Relaxed structures: Ti2Br3ClI2

Shear strain was applied to Ti2Br3ClI2 between [001] and [010]. The strain is the decrease of the right angle between them, in hundredths of a radian. Indices refer to the conventional cell of the ordered crystal (Pm). Only the atoms relaxed in the strained cells.

Ti2Br3ClI2 (Pm), relaxed in HSE06+D3 (VASP):
{"group": "Pm", "cell": {"a": 6.773, "b": 6.039, "c": 6.954, "beta": 116.04}, "sites": [["Br", "1a", 0.0187, 0, 0.7071], ["Br", "1b", 0.2843, 0.5, 0.9842], ["Br", "1b", 0.9695, 0.5, 0.275], ["Cl", "1a", 0.7204, 0, 0.0147], ["I", "1a", 0.3268, 0, 0.3225], ["I", "1b", 0.6808, 0.5, 0.693], ["Ti", "2c", 0.9998, 0.2244, 0.0018]]}

Ti2Br3ClI2 (Pm), relaxed in r2SCAN+D3(BJ) (VASP):
{"group": "Pm", "cell": {"a": 6.63, "b": 6.055, "c": 6.779, "beta": 116.46}, "sites": [["Br", "1a", 0.0162, 0, 0.6966], ["Br", "1b", 0.2935, 0.5, 0.9856], ["Br", "1b", 0.9705, 0.5, 0.2854], ["Cl", "1a", 0.712, 0, 0.0137], ["I", "1a", 0.3371, 0, 0.3328], ["I", "1b", 0.6706, 0.5, 0.6822], ["Ti", "2c", 0, 0.2268, 0.0019]]}

Ti2Br3ClI2 (Pm), +1.5% shear strain between [001] and [010], relaxed in HSE06+D3 (VASP):
8
Lattice="3.0013 0.0221 6.0737 6.9567 0.0507 -0.0291 0.0466 6.0397 -0.0002" pbc="T T T"
Ti 0.015 0.155 0.001
Ti 0.034 2.865 0.002
Br 2.038 4.516 0.178
Cl 0.952 1.503 1.698
I 5.813 4.586 1.918
I 4.276 1.526 4.08
Br 9.032 4.61 4.318
Br 7.877 1.597 5.938

Ti2Br3ClI2 (Pm), +1.5% shear strain between [001] and [010], relaxed in rev-vdW-DF2 (VASP):
8
Lattice="2.9308 0.022 5.9045 6.7374 0.0505 -0.0007 0.0452 6.0181 0" pbc="T T T"
Br 2.081 4.501 0.179
Cl 0.946 1.497 1.705
I 5.584 4.566 1.971
I 4.206 1.525 3.909
Br 8.73 4.594 4.131
Br 7.573 1.589 5.821
Ti 2.943 0.122 5.902
Ti 2.962 2.931 5.903

Ti2Br3ClI2 (Pm), +1.5% shear strain between [001] and [010], relaxed in r2SCAN+D3(BJ) (VASP):
8
Lattice="2.9516 0.0221 5.9364 6.7793 0.0508 0.0022 0.0454 6.0553 0" pbc="T T T"
Ti 0.033 2.887 0.001
Br 2.056 4.529 0.176
Cl 0.954 1.506 1.71
I 5.631 4.594 1.957
I 4.224 1.534 3.936
Br 8.801 4.623 4.196
Br 7.638 1.6 5.841
Ti 2.966 0.162 5.935

Ti2Br3ClI2 (Pm), +3% shear strain between [001] and [010], relaxed in HSE06+D3 (VASP):
8
Lattice="3.0013 0.0441 6.0737 6.9567 0.1014 -0.0291 0.0932 6.0397 -0.0004" pbc="T T T"
Ti 0.016 0.155 0
Ti 0.055 2.865 0.002
Br 2.073 4.502 0.178
Cl 0.963 1.495 1.699
I 5.848 4.641 1.917
I 4.289 1.543 4.081
Br 9.067 4.691 4.318
Br 7.889 1.684 5.937

Ti2Br3ClI2 (Pm), +3% shear strain between [001] and [010], relaxed in rev-vdW-DF2 (VASP):
8
Lattice="2.9308 0.044 5.9045 6.7374 0.101 -0.0007 0.0903 6.0181 0" pbc="T T T"
Ti 0.052 2.908 0
Br 2.114 4.489 0.18
Cl 0.956 1.489 1.705
I 5.617 4.618 1.97
I 4.218 1.545 3.909
Br 8.764 4.675 4.131
Br 7.585 1.673 5.821
Ti 2.945 0.145 5.901

Ti2Br3ClI2 (Pm), +3% shear strain between [001] and [010], relaxed in r2SCAN+D3(BJ) (VASP):
8
Lattice="2.9516 0.0442 5.9364 6.7793 0.1016 0.0022 0.0909 6.0553 0" pbc="T T T"
Ti 0.054 2.887 0.002
Br 2.089 4.516 0.177
Cl 0.965 1.498 1.71
I 5.665 4.647 1.956
I 4.236 1.553 3.937
Br 8.835 4.704 4.196
Br 7.65 1.685 5.84
Ti 2.968 0.184 5.934

Ti2Br3ClI2 (Pm), +4.5% shear strain between [001] and [010], relaxed in HSE06+D3 (VASP):
8
Lattice="3.0013 0.0662 6.0737 6.9567 0.1521 -0.0291 0.1399 6.0397 -0.0006" pbc="T T T"
Ti 0.077 2.864 0.003
Br 2.107 4.488 0.18
Cl 0.973 1.488 1.699
I 5.881 4.697 1.915
I 4.302 1.559 4.083
Br 9.104 4.771 4.317
Br 7.902 1.771 5.935
Ti 3.02 0.221 6.073

Ti2Br3ClI2 (Pm), +4.5% shear strain between [001] and [010], relaxed in rev-vdW-DF2 (VASP):
8
Lattice="2.9308 0.0659 5.9045 6.7374 0.1515 -0.0007 0.1355 6.0181 0" pbc="T T T"
Ti 0.073 2.907 0.001
Br 2.147 4.477 0.181
Cl 0.968 1.482 1.706
I 5.65 4.669 1.969
I 4.231 1.565 3.91
Br 8.799 4.756 4.131
Br 7.597 1.758 5.819
Ti 2.947 0.168 5.9

Ti2Br3ClI2 (Pm), +4.5% shear strain between [001] and [010], relaxed in r2SCAN+D3(BJ) (VASP):
8
Lattice="2.9516 0.0663 5.9364 6.7793 0.1525 0.0022 0.1363 6.0553 0" pbc="T T T"
Ti 0.075 2.887 0.003
Br 2.122 4.504 0.178
Cl 0.975 1.49 1.71
I 5.698 4.699 1.955
I 4.249 1.574 3.938
Br 8.87 4.785 4.195
Br 7.662 1.77 5.839
Ti 2.971 0.207 5.933
